Relaxed structures: LaPtAs

In LaPtAs, every As atom was replaced by P or Sb. Each began in the structure of LaPtAs, and the atoms and the lattice relaxed within its symmetry.

LaPtAs (P63/mmc), relaxed in mBEEF (VASP):
{"group": "P6_3/mmc", "cell": {"a": 4.31, "c": 8.246}, "sites": [["As", "2d", "1/3", "2/3", 0.75], ["La", "2a", 0, 0, 0], ["Pt", "2c", "1/3", "2/3", 0.25]]}

LaPtAs (P63/mmc), relaxed in r2SCAN+SOC (our DFT code):
{"group": "P6_3/mmc", "cell": {"a": 4.359, "c": 8.217}, "sites": [["As", "2d", "1/3", "2/3", 0.75], ["La", "2a", 0, 0, 0], ["Pt", "2c", "1/3", "2/3", 0.25]]}

LaPtP (P63/mmc), relaxed in PBEsol (our DFT code):
{"group": "P6_3/mmc", "cell": {"a": 4.188, "c": 8.126}, "sites": [["La", "2a", 0, 0, 0], ["P", "2d", "1/3", "2/3", 0.75], ["Pt", "2c", "1/3", "2/3", 0.25]]}

LaPtP (P63/mmc), relaxed in mBEEF (VASP):
{"group": "P6_3/mmc", "cell": {"a": 4.184, "c": 8.235}, "sites": [["La", "2a", 0, 0, 0], ["P", "2d", "1/3", "2/3", 0.75], ["Pt", "2c", "1/3", "2/3", 0.25]]}

LaPtP (P63/mmc), relaxed in r2SCAN+SOC (our DFT code):
{"group": "P6_3/mmc", "cell": {"a": 4.21, "c": 8.281}, "sites": [["La", "2a", 0, 0, 0], ["P", "2d", "1/3", "2/3", 0.75], ["Pt", "2c", "1/3", "2/3", 0.25]]}

LaPtSb (P63/mmc), relaxed in PBEsol (our DFT code):
{"group": "P6_3/mmc", "cell": {"a": 4.557, "c": 8.214}, "sites": [["La", "2a", 0, 0, 0], ["Pt", "2c", "1/3", "2/3", 0.25], ["Sb", "2d", "1/3", "2/3", 0.75]]}

LaPtSb (P63/mmc), relaxed in mBEEF (VASP):
{"group": "P6_3/mmc", "cell": {"a": 4.523, "c": 8.47}, "sites": [["La", "2a", 0, 0, 0], ["Pt", "2c", "1/3", "2/3", 0.25], ["Sb", "2d", "1/3", "2/3", 0.75]]}

LaPtSb (P63/mmc), relaxed in r2SCAN+SOC (our DFT code):
{"group": "P6_3/mmc", "cell": {"a": 4.575, "c": 8.44}, "sites": [["La", "2a", 0, 0, 0], ["Pt", "2c", "1/3", "2/3", 0.25], ["Sb", "2d", "1/3", "2/3", 0.75]]}

LaPtP (P63/mmc), held on the lattice of LaPtAs, relaxed in r2SCAN (our DFT code):
{"group": "P6_3/mmc", "cell": {"a": 4.368, "c": 8.198}, "sites": [["La", "2a", 0, 0, 0], ["P", "2d", "1/3", "2/3", 0.75], ["Pt", "2c", "1/3", "2/3", 0.25]]}

LaPtP (P63/mmc), held on the lattice of LaPtAs, relaxed in PBEsol (our DFT code):
{"group": "P6_3/mmc", "cell": {"a": 4.335, "c": 8.059}, "sites": [["La", "2a", 0, 0, 0], ["P", "2d", "1/3", "2/3", 0.75], ["Pt", "2c", "1/3", "2/3", 0.25]]}

LaPtP (P63/mmc), held on the lattice of LaPtAs, relaxed in mBEEF (VASP):
{"group": "P6_3/mmc", "cell": {"a": 4.31, "c": 8.245}, "sites": [["La", "2a", 0, 0, 0], ["P", "2d", "1/3", "2/3", 0.75], ["Pt", "2c", "1/3", "2/3", 0.25]]}

LaPtP (P63/mmc), held on the lattice of LaPtAs, relaxed in r2SCAN+SOC (our DFT code):
{"group": "P6_3/mmc", "cell": {"a": 4.359, "c": 8.217}, "sites": [["La", "2a", 0, 0, 0], ["P", "2d", "1/3", "2/3", 0.75], ["Pt", "2c", "1/3", "2/3", 0.25]]}
